Relaxed structures from a DFT study of Si on O's site in WO3 (P21/c)

They can include metastable forms and reference structures, such as a clean host or a free molecule. Learned potentials proposed many of the starting structures, and made any amorphous part.

A periodic cell (O47SiW16, charge +4), relaxed in r2SCAN:
64
Lattice="0 -10.3897 0 10.5708 0 0.0118 5.0934 -5.1948 7.7434" pbc="T T T"
O 9.912 -6.519 0.033
O 3.958 -6.879 0.071
O 4.234 -1.563 0.13
O 9.288 -1.639 0.058
O 1.173 -8.248 0.549
Si 11.183 -6.784 1.106
O 2.378 -10.796 1.534
O 1.929 -5.819 1.488
O 7.64 -5.409 1.477
O 4.922 -4.979 1.626
W 6.446 -4.035 1.647
O 7.645 -10.614 1.679
W 6.474 -9.186 1.706
W 1.122 -3.828 1.707
O 10.295 -10.174 1.764
O 4.984 -10.212 1.934
W 1.342 -9.469 2.006
O 8.16 -8.008 1.964
O 10.192 -4.889 1.967
O 2.872 -2.986 1.962
W 9.058 -11.773 2.204
O 5.453 -7.552 2.213
W 3.874 -6.679 2.205
O 8.064 -2.862 2.17
O 10.761 -2.322 2.157
W 3.981 -1.526 2.185
W 8.985 -6.467 2.297
O 2.845 -8.147 2.408
O 5.509 -2.447 2.356
O 6.746 -9.203 3.803
O 6.57 -4.386 3.754
O 11.984 -4.085 3.833
O 3.632 -11.56 3.892
O 9.101 -11.389 3.903
O 11.777 -9.503 3.877
O 3.821 -6.084 3.854
O 9.014 -6.286 4.022
W 6.466 -3.862 5.423
O 5.006 -13.215 5.51
O 10.302 -13.135 5.519
W 6.502 -8.958 5.523
O 4.981 -7.938 5.487
O 7.656 -12.901 5.561
O 5.342 -10.568 5.622
O 10.223 -7.969 5.574
O 12.914 -7.658 5.565
W 11.776 -3.805 5.561
W 11.69 -8.95 5.688
O 7.648 -7.592 5.829
O 13 -12.845 5.906
W 14.441 -11.553 5.945
O 10.628 -5.361 5.907
W 9.12 -11.628 6.11
O 10.606 -10.571 6.1
O 7.897 -10.281 6.092
W 14.457 -6.398 6.108
O 5.378 -5.343 6.126
O 13.222 -5.077 6.096
O 13.267 -10.237 6.153
W 9.118 -6.334 6.17
O 7.927 -4.988 6.272
O 11.507 -14.082 7.734
O 6.198 -8.914 7.704
O 11.618 -8.699 7.695

A periodic cell (O47SiW16, charge +3, atomic moments summing to 1 μB), relaxed in r2SCAN:
64
Lattice="0 -10.3897 0 10.5708 0 0.0118 5.0934 -5.1948 7.7434" pbc="T T T"
O 3.943 -6.876 0.107
O 9.233 -6.904 0.087
O 3.938 -1.651 0.079
O 9.223 -1.652 0.083
O 4.959 -10.182 1.642
O 2.333 -5.408 1.632
O 2.386 -10.62 1.736
O 7.596 -10.643 1.655
O 10.198 -10.117 1.658
W 1.215 -9.295 1.675
W 6.503 -9.161 1.659
O 7.771 -5.406 1.725
O 10.567 -5.214 1.697
O 5.056 -4.986 1.666
W 6.628 -3.851 1.686
W 1.282 -3.625 1.704
Si 11.69 -6.517 1.884
W 4.029 -11.705 2.203
W 9.077 -11.661 2.226
O 8.071 -8.115 2.234
O 2.346 -7.648 2.242
W 9.053 -6.616 2.159
W 4.076 -6.413 2.184
O 2.83 -2.82 2.192
O 5.496 -2.388 2.16
O 10.695 -2.333 2.204
O 5.381 -7.648 2.255
O 8.084 -2.816 2.272
O 6.441 -9.503 3.817
O 11.67 -9.383 3.771
O 6.469 -4.267 3.803
O 11.76 -4.251 3.796
O 3.949 -11.398 3.916
O 9.094 -11.294 3.922
O 9.284 -6.339 3.868
O 3.893 -6.098 3.887
O 10.192 -13.196 5.546
O 7.609 -12.855 5.545
O 12.889 -12.859 5.539
W 11.811 -9.093 5.522
W 6.413 -9.019 5.505
O 4.904 -8.006 5.533
O 7.616 -7.681 5.505
O 12.891 -7.656 5.501
W 6.532 -3.913 5.523
W 11.699 -3.82 5.513
O 4.938 -13.22 5.612
O 10.228 -8.059 5.684
O 13.183 -10.312 5.969
O 7.917 -5.122 5.965
W 14.472 -11.731 6.098
W 9.087 -11.614 6.137
O 5.292 -10.582 6.145
O 10.578 -10.601 6.1
O 7.873 -10.272 6.136
W 9.183 -6.538 6.099
W 14.384 -6.418 6.121
O 5.3 -5.395 6.093
O 10.586 -5.403 6.083
O 13.168 -5.078 6.08
O 6.428 -14.002 7.734
O 11.661 -13.936 7.718
O 11.8 -8.787 7.716
O 6.377 -8.633 7.723

A periodic cell (O47SiW16, charge +6), relaxed in r2SCAN:
64
Lattice="0 -10.3897 0 10.5708 0 0.0118 5.0934 -5.1948 7.7434" pbc="T T T"
O 4.261 -6.839 0.023
O 8.898 -6.851 0.065
O 1.444 -3.501 0.09
O 3.969 -1.589 0.097
O 9.367 -1.633 0.059
Si 0.902 -6.22 0.48
O 0.751 -7.85 0.776
O 2.236 -5.638 1.309
O 2.359 -10.643 1.637
O 10.406 -5.446 1.567
O 7.673 -10.632 1.704
O 10.313 -10.237 1.745
O 5.02 -10.039 1.735
W 6.69 -9.083 1.697
O 7.412 -5.413 1.741
W 6.245 -3.819 1.693
O 4.809 -4.866 1.758
W 1.473 -3.703 1.831
W 11.787 -9.27 1.976
O 8.02 -2.893 2.037
O 2.928 -8.142 2.051
W 4.007 -11.461 2.233
O 5.588 -7.536 2.225
W 3.969 -6.7 2.155
W 8.829 -6.337 2.209
O 10.711 -2.55 2.241
O 5.486 -2.223 2.153
W 9.078 -1.466 2.156
O 8.251 -8.072 2.282
O 2.912 -2.77 2.296
O 11.695 -9.094 3.739
O 6.485 -4.122 3.738
O 11.899 -4.454 3.771
O 9.075 -11.543 3.87
O 6.52 -9.539 3.947
O 3.809 -6.336 3.863
O 9.023 -6.025 3.91
O 3.992 -11.249 3.961
W 6.391 -3.822 5.45
O 10.297 -13.286 5.515
O 12.875 -12.852 5.483
W 11.866 -4.123 5.513
W 6.668 -9.19 5.648
O 10.158 -7.96 5.587
O 7.602 -7.654 5.57
O 4.923 -13.207 5.651
W 11.639 -8.93 5.714
O 4.942 -8.193 5.706
O 12.871 -7.622 5.675
O 7.603 -12.895 5.771
O 10.69 -10.615 5.839
W 9.316 -11.842 6.025
O 13.257 -10.188 5.957
O 5.361 -5.425 5.967
O 13.263 -5.106 6.023
W 14.172 -11.725 6.101
O 8.029 -10.318 6.08
W 4.021 -6.662 6.052
W 8.998 -6.374 6.149
O 10.575 -5.403 6.055
O 7.816 -5.021 6.214
O 5.543 -10.896 6.712
O 11.799 -13.97 7.74
O 11.523 -8.82 7.67

A periodic cell (O47SiW16, charge +5, atomic moments summing to 1 μB), relaxed in r2SCAN:
64
Lattice="0 -10.3897 0 10.5708 0 0.0118 5.0934 -5.1948 7.7434" pbc="T T T"
O 1.304 -8.709 0.045
O 9.452 -6.765 0.126
O 6.594 -3.58 0.08
O 3.975 -1.601 0.114
O 9.323 -1.923 0.201
O 2.357 -5.29 1.482
W 1.348 -3.604 1.475
O 7.79 -10.627 1.557
O 10.303 -10.228 1.596
W 6.741 -9.158 1.598
O 5.176 -10.162 1.686
W 1.14 -9.174 1.725
W 4.194 -6.543 1.706
O 7.753 -5.333 1.743
O 2.547 -10.276 1.801
O 4.968 -4.953 1.809
W 6.546 -3.772 1.796
O 10.618 -5.085 1.947
O 8.213 -8.009 2.108
O 5.539 -7.59 2.14
O 2.744 -2.643 2.103
W 9.187 -11.769 2.222
W 4.018 -11.542 2.221
W 9.112 -6.395 2.193
O 5.407 -2.372 2.264
O 10.708 -2.448 2.315
O 11.116 -7.393 2.422
O 8.031 -2.768 2.388
Si 12.062 -6.031 2.739
O 2.92 -6.985 3.005
O 6.641 -9.443 3.709
O 3.908 -11.313 3.938
O 9.163 -11.274 3.934
O 11.71 -9.491 3.865
O 9.149 -6.191 3.924
O 12.046 -4.864 3.94
O 6.455 -4.337 3.86
O 4.977 -7.868 5.231
O 10.398 -13.244 5.373
W 6.432 -8.938 5.378
O 13.086 -13.021 5.522
O 7.709 -12.925 5.519
O 7.693 -7.667 5.51
O 5.072 -13.143 5.586
W 11.629 -9.211 5.597
O 10.286 -8 5.636
W 6.343 -4.051 5.587
W 11.816 -3.893 5.581
O 12.973 -7.816 5.675
W 8.949 -11.678 5.865
O 5.323 -10.451 6.024
W 14.499 -11.611 6.134
O 10.569 -10.658 6.12
O 13.168 -10.394 6.129
O 7.901 -10.279 6.074
W 9.154 -6.426 6.146
O 5.267 -5.467 6.051
O 7.928 -5.069 6.118
O 10.634 -5.402 6.152
O 13.273 -5.234 6.25
W 14.295 -6.67 6.259
O 6.29 -8.46 7.544
O 11.778 -13.961 7.615
O 9.004 -12.235 7.744

A periodic cell (O47SiW16, charge +2), relaxed in r2SCAN:
64
Lattice="0 -10.3897 0 10.5708 0 0.0118 5.0934 -5.1948 7.7434" pbc="T T T"
O 9.334 -6.794 0.011
O 4.043 -1.607 0.041
O 9.258 -1.661 0.082
O 6.66 -3.505 0.191
W 1.176 -9.514 1.284
O 10.165 -10.23 1.45
O 2.379 -10.771 1.472
O 4.972 -10.239 1.714
W 6.402 -9.138 1.668
O 2.403 -5.48 1.736
O 7.732 -5.463 1.72
O 5.027 -5.03 1.713
W 1.143 -3.895 1.673
O 7.613 -10.67 1.779
O 10.345 -5.087 1.751
O 8.098 -8.075 2.057
O 5.404 -7.608 2.069
W 6.545 -4.137 2.072
O 2.835 -2.92 2.095
O 10.741 -2.401 2.096
W 9.038 -11.769 2.202
W 9.214 -6.673 2.171
W 3.81 -6.517 2.212
W 3.965 -1.507 2.182
O 10.863 -7.711 2.346
O 5.506 -2.437 2.324
O 8.107 -2.894 2.374
O 2.74 -8.093 2.506
Si 11.944 -8.525 3.44
O 3.703 -11.372 3.839
O 6.514 -9.33 3.795
O 11.845 -4.199 3.811
O 9.311 -11.284 3.864
O 9.117 -6.311 3.877
O 3.92 -6.144 3.916
O 6.503 -4.391 3.893
O 7.655 -12.708 5.344
O 4.909 -13.109 5.417
W 6.538 -9.189 5.545
O 10.258 -13.172 5.567
O 12.847 -12.751 5.648
O 4.943 -7.939 5.588
W 11.826 -4.012 5.556
W 6.45 -13.972 5.672
O 10.173 -8.009 5.654
O 7.557 -7.565 5.654
O 12.834 -7.409 5.775
O 5.293 -10.563 5.886
O 7.992 -10.212 5.929
O 10.611 -5.413 5.906
W 9.319 -11.687 6.044
W 14.247 -11.587 6.038
O 13.316 -4.956 5.999
O 10.687 -10.525 6.139
O 13.224 -10.092 6.066
W 11.725 -8.775 6.114
W 4.04 -6.464 6.117
W 8.976 -6.4 6.078
O 7.967 -4.923 6.093
O 5.393 -5.275 6.226
O 6.494 -13.594 7.531
O 11.641 -14.096 7.68
O 9.019 -12.037 7.744
O 6.374 -8.887 7.677

A periodic cell (O47SiW16, charge +4), relaxed in r2SCAN:
64
Lattice="0 -10.3897 0 10.5708 0 0.0118 5.0934 -5.1948 7.7434" pbc="T T T"
O 3.784 -6.906 0.032
O 9.128 -1.646 0.012
O 9.459 -6.889 0.087
O 4.098 -1.649 0.063
W 1.299 -9.197 1.499
O 2.437 -10.541 1.6
O 10.349 -10.14 1.627
O 5.088 -4.992 1.575
O 7.721 -10.603 1.723
O 5.028 -10.257 1.742
W 6.505 -9.22 1.665
O 2.417 -5.429 1.722
O 7.734 -5.397 1.652
W 1.227 -4.006 1.657
O 10.346 -5.1 1.802
W 6.643 -3.879 1.775
O 8.088 -8.024 2.1
O 5.383 -7.624 2.096
O 2.762 -2.802 2.075
O 10.73 -2.388 2.094
W 3.927 -11.824 2.204
W 9.241 -11.719 2.2
W 9.114 -6.561 2.215
W 4.046 -6.402 2.155
O 8.103 -2.82 2.27
O 5.468 -2.459 2.263
O 2.656 -8.067 2.626
O 10.888 -7.705 2.72
O 6.498 -9.318 3.811
O 6.519 -4.394 3.773
O 11.816 -4.13 3.832
O 3.798 -11.456 3.902
O 9.223 -11.348 3.9
Si 12.11 -7.958 3.891
O 9.033 -6.227 3.919
O 4.003 -6.041 3.862
O 12.759 -7.369 5.258
O 7.521 -12.829 5.414
O 4.927 -13.29 5.523
W 6.358 -8.951 5.524
O 4.826 -7.985 5.525
W 6.55 -4.047 5.508
W 11.683 -3.752 5.546
O 10.139 -13.207 5.561
O 10.215 -8.073 5.566
O 12.846 -12.741 5.68
O 7.559 -7.596 5.671
O 5.325 -10.622 5.944
O 7.907 -10.233 6.024
O 13.251 -10.203 5.983
W 11.708 -9.326 5.974
O 10.625 -5.424 5.959
O 7.97 -5.036 6.041
W 14.56 -11.83 6.081
W 8.879 -11.72 6.058
O 10.597 -10.701 6.081
W 9.234 -6.575 6.082
W 14.343 -6.357 6.077
O 5.352 -5.412 6.121
O 13.248 -4.944 6.057
O 6.453 -13.819 7.609
O 11.621 -14.057 7.697
O 6.302 -8.89 7.68
O 11.825 -8.594 7.741

A periodic cell (O47SiW16, charge +3, atomic moments summing to 1 μB), relaxed in r2SCAN:
64
Lattice="0 -10.3897 0 10.5708 0 0.0118 5.0934 -5.1948 7.7434" pbc="T T T"
O 9.281 -6.755 0.018
O 4.036 -1.635 0.014
O 3.836 -6.867 0.051
O 6.668 -3.407 0.095
O 9.286 -1.654 0.118
W 1.358 -9.015 1.541
O 2.501 -10.484 1.604
O 4.964 -5.006 1.645
O 7.701 -10.548 1.738
O 5.113 -10.192 1.693
W 6.508 -8.889 1.686
O 2.357 -5.362 1.695
O 7.684 -5.357 1.678
W 1.312 -3.807 1.674
O 10.321 -4.908 1.754
O 10.502 -10.223 1.936
W 6.44 -4.052 1.966
W 8.96 -1.357 1.999
O 8.039 -7.906 2.135
O 10.73 -7.613 2.112
O 5.335 -7.548 2.126
O 2.802 -2.744 2.134
W 4.003 -11.635 2.161
W 3.77 -6.468 2.241
W 9.284 -6.44 2.175
O 5.462 -2.44 2.22
O 8.059 -2.829 2.316
O 2.691 -7.985 2.363
O 10.861 -2.204 2.355
Si 11.112 -11.177 3.395
O 9.418 -11.296 3.848
O 6.493 -9.344 3.795
O 6.458 -4.376 3.827
O 11.826 -4.212 3.843
O 3.893 -11.327 3.878
O 9.201 -6.182 3.901
O 3.849 -6.1 3.951
O 7.66 -12.829 5.384
O 4.999 -13.178 5.53
W 6.463 -8.99 5.507
O 10.256 -8.068 5.526
O 7.632 -7.614 5.544
W 11.751 -3.819 5.544
O 10.248 -13.152 5.571
O 12.951 -12.84 5.551
O 4.918 -7.958 5.552
O 12.893 -7.618 5.595
W 6.534 -3.798 5.563
W 14.438 -11.626 6.044
O 5.31 -10.535 6.02
O 7.91 -10.259 5.992
O 13.167 -10.235 5.972
W 9.173 -6.454 6.049
O 10.645 -5.394 6.043
O 7.957 -5.036 6.032
W 9.13 -11.603 6.12
W 11.787 -8.931 6.095
W 14.47 -6.387 6.071
O 5.359 -5.369 6.14
O 13.244 -5.059 6.103
O 10.603 -10.562 6.224
O 6.457 -13.829 7.591
O 11.688 -13.912 7.696
O 6.386 -8.708 7.696

A periodic cell (O47SiW16, charge +6), relaxed in r2SCAN:
64
Lattice="0 -10.3897 0 10.5708 0 0.0118 5.0934 -5.1948 7.7434" pbc="T T T"
O 1.451 -4.02 0.023
O 4.073 -1.671 0.045
O 9.39 -6.821 0.057
O 3.556 -6.489 0.099
W 1.364 -9.201 1.519
O 2.389 -10.641 1.603
O 5.053 -4.904 1.627
O 4.994 -10.271 1.737
O 10.341 -10.09 1.73
W 6.509 -9.322 1.688
O 5.482 -7.605 1.728
O 7.638 -5.484 1.663
W 11.711 -3.99 1.75
O 10.311 -5.119 1.813
O 10.762 -2.398 1.762
W 6.733 -3.847 2
O 7.672 -10.731 2.082
O 8.121 -8.138 2.07
W 4.221 -6.408 2.097
O 2.834 -2.97 2.121
W 9.308 -11.632 2.186
W 9.027 -6.609 2.168
O 8.228 -2.898 2.211
O 5.549 -2.424 2.195
W 3.898 -1.514 2.16
O 2.731 -8.111 2.435
O 10.921 -7.67 2.59
O 2.204 -5.688 2.561
Si 12.291 -7.08 3.335
O 6.279 -9.089 3.797
O 6.549 -4.312 3.801
O 3.798 -11.534 3.853
O 9.5 -11.548 3.906
O 4.334 -6.36 3.853
O 8.971 -6.316 3.885
O 11.459 -3.819 3.862
O 12.526 -7.563 4.907
O 7.607 -12.773 5.453
W 6.305 -8.945 5.542
O 10.126 -8.125 5.527
W 11.637 -14.133 5.603
O 4.937 -13.243 5.558
O 13.173 -5.065 5.604
W 6.636 -3.891 5.601
O 12.818 -12.758 5.726
O 7.935 -10.186 5.699
O 7.456 -7.566 5.744
O 13.2 -10.13 5.85
O 4.733 -8.027 5.824
O 5.297 -10.609 5.907
O 10.559 -5.45 5.893
O 10.134 -13.154 6.014
W 14.514 -11.8 6.049
W 9.202 -6.626 6.048
W 14.441 -6.294 6.037
O 7.945 -5.015 6.009
W 9.004 -11.551 6.114
W 11.768 -9.089 6.06
O 10.631 -10.526 6.151
O 5.342 -5.322 6.177
O 6.497 -13.817 7.629
O 11.851 -14.403 7.708
O 11.888 -8.611 7.75
O 14.075 -6.537 7.738

A periodic cell (O47SiW16, charge +2), relaxed in r2SCAN:
64
Lattice="0 -10.3897 0 10.5708 0 0.0118 5.0934 -5.1948 7.7434" pbc="T T T"
O 3.755 -6.929 0.078
O 6.952 -3.287 0.11
O 9.277 -1.505 0.139
O 2.512 -10.512 1.47
W 1.29 -9.181 1.536
O 10.363 -10.16 1.579
O 5.09 -4.961 1.595
O 5.068 -10.171 1.683
W 6.521 -9.094 1.661
O 2.478 -5.289 1.742
O 7.761 -5.29 1.719
O 10.346 -4.98 1.673
W 1.226 -3.892 1.658
O 7.758 -10.488 1.784
W 6.559 -3.973 1.813
O 10.781 -7.579 2.143
O 5.443 -7.523 2.117
O 2.773 -2.716 2.133
W 3.946 -11.74 2.18
O 2.767 -7.96 2.247
O 8.067 -7.917 2.153
W 9.275 -6.576 2.193
O 5.468 -2.359 2.225
O 10.745 -2.334 2.174
W 9.193 -11.688 2.314
W 3.854 -6.552 2.256
O 8.088 -2.697 2.425
O 11.863 -9.597 3.595
O 6.495 -9.347 3.828
O 6.448 -4.272 3.816
O 11.779 -4.147 3.824
O 3.799 -11.312 3.884
O 9.186 -6.152 3.893
O 9.322 -11.189 4.009
O 3.865 -6.184 3.98
W 11.249 -9.478 5.218
O 7.575 -12.806 5.391
O 10.078 -8.144 5.364
W 6.409 -8.983 5.537
W 11.647 -3.811 5.539
O 10.124 -13.255 5.58
O 4.898 -13.215 5.551
O 12.823 -12.731 5.583
O 4.941 -7.931 5.555
O 7.599 -7.57 5.577
W 6.472 -3.906 5.555
W 14.425 -11.718 6.018
O 5.269 -10.56 5.985
W 9.125 -6.447 6.029
O 10.696 -5.467 5.97
O 8.045 -4.965 6.031
O 13.23 -5.045 6.036
W 8.924 -11.702 6.14
O 7.915 -10.215 6.1
O 13.182 -10.022 6.058
O 5.536 -5.463 6.091
W 14.455 -6.327 6.169
O 10.625 -10.84 6.31
Si 12.962 -8.395 6.47
O 6.441 -13.848 7.58
O 11.696 -13.99 7.676
O 14.343 -11.963 7.743
O 6.378 -8.747 7.681
O 9.165 -6.849 7.73

A periodic cell (O47SiW16, charge +4), relaxed in r2SCAN:
64
Lattice="0 -10.3897 0 10.5708 0 0.0118 5.0934 -5.1948 7.7434" pbc="T T T"
O 3.927 -1.659 0.027
O 3.677 -6.765 0.059
O 6.497 -3.114 0.159
O 10.325 -10.234 1.518
O 2.464 -10.51 1.579
O 5.119 -10.247 1.633
W 1.221 -9.207 1.555
W 6.505 -9.099 1.641
O 5.075 -4.994 1.621
O 10.389 -5.028 1.628
O 7.772 -5.232 1.694
W 1.179 -3.855 1.653
O 5.443 -7.575 1.837
O 10.655 -2.343 1.751
W 6.499 -3.978 1.869
O 7.812 -10.496 1.971
O 2.486 -5.318 2.016
O 10.735 -7.606 2.1
W 3.799 -6.577 2.066
W 3.907 -11.752 2.246
O 2.765 -7.987 2.192
O 8.025 -7.88 2.211
W 9.251 -6.568 2.225
W 9.162 -11.699 2.341
O 2.692 -2.705 2.263
O 8.074 -2.705 2.37
O 5.394 -2.387 2.378
O 11.835 -9.403 3.697
O 6.39 -9.274 3.836
O 3.803 -11.228 3.923
O 4.182 -6.413 3.908
O 9.291 -6.166 3.944
O 6.462 -4.273 3.856
O 11.509 -4.038 3.852
O 9.566 -11.463 4.032
O 7.623 -12.732 5.385
W 11.496 -9.302 5.4
O 4.925 -13.157 5.531
O 12.829 -12.738 5.526
O 10.08 -8.215 5.482
O 13.433 -4.954 5.508
W 11.965 -3.916 5.543
W 6.456 -14.077 5.568
W 6.625 -9.231 5.566
O 7.566 -7.549 5.579
O 8.073 -10.247 5.795
W 4.212 -6.43 5.751
O 10.176 -13.42 5.943
O 4.958 -8.036 5.857
O 5.363 -10.597 6.032
O 8.121 -4.925 6.022
W 9.252 -11.892 6.105
W 14.332 -11.504 6.056
O 13.206 -10.068 6.058
W 8.985 -6.483 6.06
O 10.694 -10.771 6.328
O 11.043 -5.948 6.265
O 5.536 -5.401 6.262
Si 12.029 -7.228 6.735
O 13.549 -6.757 7.192
O 6.476 -13.864 7.603
O 11.951 -14.201 7.654
O 14.278 -11.944 7.741
O 6.653 -8.965 7.688

A periodic cell (O47SiW16, charge +1, atomic moments summing to 1 μB), relaxed in r2SCAN:
64
Lattice="0 -10.3897 0 10.5708 0 0.0118 5.0934 -5.1948 7.7434" pbc="T T T"
O 3.755 -6.941 0.089
O 6.939 -3.296 0.123
O 9.297 -1.532 0.162
O 2.516 -10.521 1.471
W 1.298 -9.178 1.545
O 10.366 -10.155 1.569
O 5.085 -4.962 1.597
O 5.073 -10.177 1.68
W 6.513 -9.081 1.672
O 7.759 -5.302 1.715
O 10.342 -4.975 1.666
W 1.216 -3.877 1.67
O 7.763 -10.5 1.802
O 2.472 -5.303 1.755
W 6.562 -3.977 1.821
O 10.789 -7.571 2.147
O 5.457 -7.526 2.103
O 2.789 -2.736 2.143
W 3.948 -11.746 2.174
O 8.081 -7.929 2.151
W 9.277 -6.575 2.19
W 3.846 -6.539 2.25
O 5.478 -2.358 2.239
O 10.764 -2.332 2.177
W 9.186 -11.679 2.308
O 2.78 -7.969 2.262
O 8.107 -2.71 2.429
O 11.86 -9.605 3.585
O 6.494 -9.357 3.819
O 6.451 -4.292 3.816
O 11.767 -4.169 3.818
O 3.791 -11.31 3.876
O 9.173 -6.144 3.886
O 9.342 -11.198 4.005
O 3.892 -6.181 3.969
W 11.229 -9.475 5.21
O 10.064 -8.135 5.341
O 7.573 -12.779 5.369
O 4.926 -13.166 5.549
W 6.418 -9.06 5.544
W 6.465 -3.886 5.55
W 11.658 -3.885 5.546
O 10.15 -13.256 5.615
O 12.845 -12.78 5.585
O 4.982 -7.9 5.568
O 7.598 -7.572 5.583
W 14.376 -11.721 6.018
O 5.254 -10.528 5.979
O 13.159 -10.023 6.047
W 9.067 -6.467 6.037
O 10.674 -5.485 5.965
O 13.228 -5.091 6.019
O 8.031 -4.957 6.043
W 8.94 -11.754 6.141
O 7.918 -10.229 6.081
O 5.477 -5.385 6.149
W 14.478 -6.381 6.186
O 10.608 -10.8 6.324
Si 12.928 -8.393 6.464
O 6.463 -13.826 7.596
O 11.718 -14.012 7.684
O 14.333 -11.954 7.748
O 6.396 -8.751 7.691
O 9.153 -6.862 7.744

A periodic cell (O47SiW16, charge +3, atomic moments summing to 1 μB), relaxed in r2SCAN:
64
Lattice="0 -10.3897 0 10.5708 0 0.0118 5.0934 -5.1948 7.7434" pbc="T T T"
O 3.929 -1.671 0.032
O 3.654 -6.69 0.064
O 6.523 -3.11 0.161
O 10.319 -10.225 1.51
O 2.451 -10.535 1.603
O 5.103 -10.241 1.624
W 1.225 -9.207 1.561
O 5.065 -4.976 1.629
O 10.377 -5.025 1.615
W 6.488 -9.088 1.654
O 7.767 -5.251 1.69
W 1.17 -3.856 1.654
O 10.672 -2.338 1.724
O 5.452 -7.551 1.794
W 6.504 -3.975 1.863
O 7.792 -10.5 2.039
O 10.746 -7.598 2.071
W 3.797 -6.566 2.076
O 2.467 -5.332 2.056
W 3.903 -11.763 2.232
O 2.789 -8 2.166
O 8.031 -7.892 2.222
W 9.245 -6.573 2.215
W 9.161 -11.692 2.327
O 2.709 -2.732 2.263
O 8.095 -2.724 2.355
O 5.415 -2.38 2.357
O 11.833 -9.355 3.687
O 6.305 -9.226 3.828
O 6.47 -4.269 3.835
O 11.471 -4.04 3.846
O 3.814 -11.263 3.912
O 4.184 -6.444 3.908
O 9.301 -6.183 3.934
O 9.588 -11.481 4.009
O 7.664 -12.757 5.387
W 11.584 -9.285 5.415
O 12.827 -12.771 5.533
O 10.106 -8.181 5.526
O 13.444 -4.931 5.492
W 11.888 -3.935 5.549
O 4.97 -13.173 5.564
W 6.536 -9.25 5.563
O 7.543 -7.562 5.592
W 6.521 -3.743 5.567
O 8.053 -10.231 5.738
W 4.166 -6.392 5.768
O 4.932 -8.006 5.9
O 10.222 -13.343 5.979
W 14.331 -11.626 6.047
O 5.354 -10.616 6.015
O 13.206 -10.111 6.017
W 8.981 -6.562 6.047
O 8.123 -4.952 5.981
W 9.215 -11.809 6.105
O 10.675 -10.691 6.299
O 11.069 -5.907 6.281
O 5.523 -5.392 6.26
Si 12.04 -7.188 6.754
O 13.544 -6.695 7.253
O 6.516 -13.887 7.61
O 11.983 -14.225 7.681
O 14.272 -11.974 7.75
O 6.668 -8.993 7.694

A periodic cell (O47SiW16, charge +6), relaxed in r2SCAN:
64
Lattice="0 -10.3897 0 10.5708 0 0.0118 5.0934 -5.1948 7.7434" pbc="T T T"
O 3.778 -6.88 0.076
O 9.31 -6.756 0.061
O 6.585 -3.276 0.153
O 2.537 -10.615 1.366
O 10.32 -10.341 1.454
W 1.255 -9.363 1.514
O 5.117 -10.229 1.698
W 6.484 -9.006 1.697
O 7.803 -5.298 1.729
O 5.07 -5.07 1.711
W 1.185 -3.77 1.689
O 7.762 -10.502 1.796
O 10.419 -5.058 1.768
W 6.527 -4.059 1.829
O 2.454 -5.355 1.868
O 10.606 -2.368 1.93
W 3.706 -6.615 2.042
O 5.391 -7.571 2.119
O 2.762 -2.709 2.068
O 2.712 -8.077 2.183
O 8.066 -7.874 2.204
O 10.734 -7.741 2.19
W 9.362 -6.614 2.179
W 4.003 -11.741 2.252
W 9.056 -11.67 2.359
O 8.028 -2.717 2.383
O 5.424 -2.43 2.367
O 11.786 -9.911 3.636
O 11.764 -3.997 3.846
O 3.782 -11.279 3.913
O 6.536 -9.251 3.888
O 6.459 -4.306 3.899
O 3.738 -6.395 3.994
O 9.338 -6.182 4.008
O 9.289 -11.326 4.058
W 11.773 -9.654 5.353
O 4.819 -13.19 5.503
O 7.482 -12.741 5.479
O 11.172 -7.939 5.466
O 12.771 -12.513 5.645
W 6.574 -9.236 5.633
W 11.97 -3.883 5.577
W 6.33 -3.806 5.588
O 10.145 -13.295 5.748
O 7.703 -7.519 5.715
O 4.96 -7.962 5.818
W 4.017 -6.458 5.755
W 8.971 -6.29 5.832
O 13.536 -4.651 5.811
O 5.378 -10.626 5.948
O 8.036 -10.187 6.003
W 9.066 -11.929 6.06
W 14.381 -11.664 6.083
O 13.41 -9.944 6.052
O 11.052 -5.561 6.06
O 10.604 -10.708 6.193
O 5.414 -5.391 6.233
O 8.047 -4.84 6.156
Si 11.457 -7.074 6.91
O 13.154 -6.86 6.875
O 9.796 -6.927 7.428
O 6.376 -13.874 7.624
O 11.77 -13.972 7.713
O 6.456 -8.894 7.693

A periodic cell (O47SiW16, charge +4), relaxed in r2SCAN:
64
Lattice="0 -10.3897 0 10.5708 0 0.0118 5.0934 -5.1948 7.7434" pbc="T T T"
O 6.449 -3.405 0.03
O 4.049 -1.681 0.018
O 3.835 -6.903 0.104
O 9.419 -6.943 0.087
O 9.224 -1.642 0.097
O 10.804 -10.504 1.41
W 1.343 -9.107 1.46
O 8.084 -10.183 1.579
W 6.588 -9.177 1.631
O 8.092 -4.963 1.641
O 5.389 -10.547 1.729
O 2.816 -10.129 1.68
O 5.401 -5.328 1.664
O 2.847 -5.006 1.7
W 1.337 -4.01 1.684
O 10.737 -5.437 1.782
W 6.439 -3.908 1.791
W 9.252 -1.354 2.024
O 7.766 -7.629 2.094
O 2.46 -2.411 2.114
W 3.876 -11.688 2.224
O 5.12 -7.898 2.218
W 9.085 -6.393 2.162
O 10.461 -2.663 2.248
O 2.364 -7.622 2.281
W 3.872 -6.612 2.268
O 5.13 -2.722 2.293
O 7.809 -2.365 2.306
O 10.448 -8.291 2.664
O 9.553 -10.689 3.731
O 6.572 -9.378 3.824
O 6.635 -4.328 3.782
O 11.872 -4.179 3.846
O 3.879 -11.378 3.934
O 9.123 -6.165 3.889
Si 10.33 -9.227 4.039
O 3.922 -6.159 3.972
O 9.99 -8.226 5.332
O 7.681 -12.808 5.377
O 4.987 -13.304 5.47
O 10.2 -13.137 5.482
W 6.408 -9.006 5.529
O 12.846 -7.646 5.531
W 6.661 -3.874 5.487
W 11.701 -3.792 5.545
O 4.86 -8.04 5.569
O 7.534 -7.593 5.625
O 12.92 -12.835 5.652
O 5.357 -10.663 6.024
O 7.938 -10.254 6.042
O 13.299 -10.301 6.014
W 11.995 -9.127 5.965
O 10.632 -5.47 5.967
W 4.023 -11.865 6.074
W 9.161 -6.519 6.054
W 14.457 -6.361 6.062
O 5.38 -5.4 6.093
O 13.228 -5.057 6.081
O 7.991 -5.049 6.082
W 9.13 -11.604 6.194
O 10.639 -10.619 6.319
O 6.452 -13.755 7.551
O 11.533 -13.985 7.669
O 6.304 -8.846 7.723
